Relaxed structures: HfNb3Al2C2

In HfNb3Al2C2, one Nb atom in 12 (site 2 of 3) was replaced by Sc or Ta. All runs used one cell of 32 atoms, in which the atoms and the lattice relaxed.

Sc substituting for Nb (site 2 of 3) in HfNb3Al2C2 (P3m1), 1 in 12, relaxed in PBE (VASP):
{"group": "P3m1", "cell": {"a": 6.303, "c": 14.147}, "sites": [["Al", "1a", 0, 0, 0.244], ["Al", "1c", "2/3", "1/3", 0.753], ["Al", "3d", 0.0023, 0.5012, 0.2439], ["Al", "3d", 0.1704, 0.3409, 0.7499], ["C", "1b", "1/3", "2/3", 0.5047], ["C", "1b", "1/3", "2/3", 0.9984], ["C", "3d", 0.3333, 0.1667, 0.5048], ["C", "3d", 0.3369, 0.1685, 0.9993], ["Hf", "1c", "2/3", "1/3", 0.412], ["Hf", "3d", 0.1666, 0.3332, 0.4127], ["Nb", "1a", 0, 0, 0.593], ["Nb", "1c", "2/3", "1/3", 0.0879], ["Nb", "3d", 0.1662, 0.3325, 0.0853], ["Nb", "3d", 0.5002, 0.0005, 0.5916], ["Nb", "3d", 0.5013, 0.0026, 0.9127], ["Sc", "1a", 0, 0, 0.9067]]}

Ta substituting for Nb (site 2 of 3) in HfNb3Al2C2 (P3m1), 1 in 12, relaxed in PBE (VASP):
{"group": "P3m1", "cell": {"a": 6.296, "c": 14.076}, "sites": [["Al", "1a", 0, 0, 0.2434], ["Al", "1c", "2/3", "1/3", 0.7522], ["Al", "3d", 0.1662, 0.3324, 0.7522], ["Al", "3d", 0.5003, 0.0007, 0.2433], ["C", "1b", "1/3", "2/3", 0.5054], ["C", "1b", "1/3", "2/3", 0.998], ["C", "3d", 0.3319, 0.1659, 0.9977], ["C", "3d", 0.3333, 0.1667, 0.5054], ["Hf", "1c", "2/3", "1/3", 0.4128], ["Hf", "3d", 0.1667, 0.3334, 0.4126], ["Nb", "1a", 0, 0, 0.5931], ["Nb", "1c", "2/3", "1/3", 0.0839], ["Nb", "3d", 0, 0.5, 0.5934], ["Nb", "3d", 0.0002, 0.5001, 0.9108], ["Nb", "3d", 0.1668, 0.3336, 0.0847], ["Ta", "1a", 0, 0, 0.9114]]}
